Crystal record: HfTa2O6 (I4/mmm)

This crystal was built from HfZr2O6 (I4/mmm; itself made from ZrO2 by substitution) by replacing Zr by Sn, then replacing Sn by Ta.

Structure relaxed by PBEsol in the program VASP. Relaxed separately: the machine-learned potential MACE-MPA-0.

Computing times, on virtual CPUs of a shared server
Method | k-points | One run
PBEsol (VASP) | 8×8×8 | 2.1 min on 1 CPU
r2SCAN (VASP) | 8×8×8 | 3.5 min on 2 CPUs
MACE-MPA-0 | n/a | under 1 s on 1 CPU
One run is the wall time to compute the 9-atom cell from scratch, at fixed geometry with those k-points, plus any analysis of its bands, orbitals and charges, which differs between methods.

The density of states is a broadened average over interpolated bands, and can be 20% or more from the value at the Fermi level itself.

Tetragonal, I4/mmm (No. 139), with a = 3.537 Å, c = 14.789 Å
O 4d (0, 1/2, 1/4), 8g (0, 1/2, 0.0852)
Ta 4e (0, 0, 0.1669)
Hf 2b (0, 0, 1/2)

Formation energy (eV/atom): PBEsol gives −2.814, MACE-MPA-0 gives −2.905
Volume per atom (Å³): PBEsol gives 10.28, MACE-MPA-0 gives 10.59
Bulk modulus (GPa): MACE-MPA-0 gives 295
Density of states at E_F (states/eV per atom): PBEsol gives 0.96

It has no band gap in PBEsol, and the states at the Fermi level are mainly Ta d.

At 0 K, MACE-MPA-0 finds it unstable, with imaginary vibration in a supercell of 36 atoms (down to 175i cm⁻¹).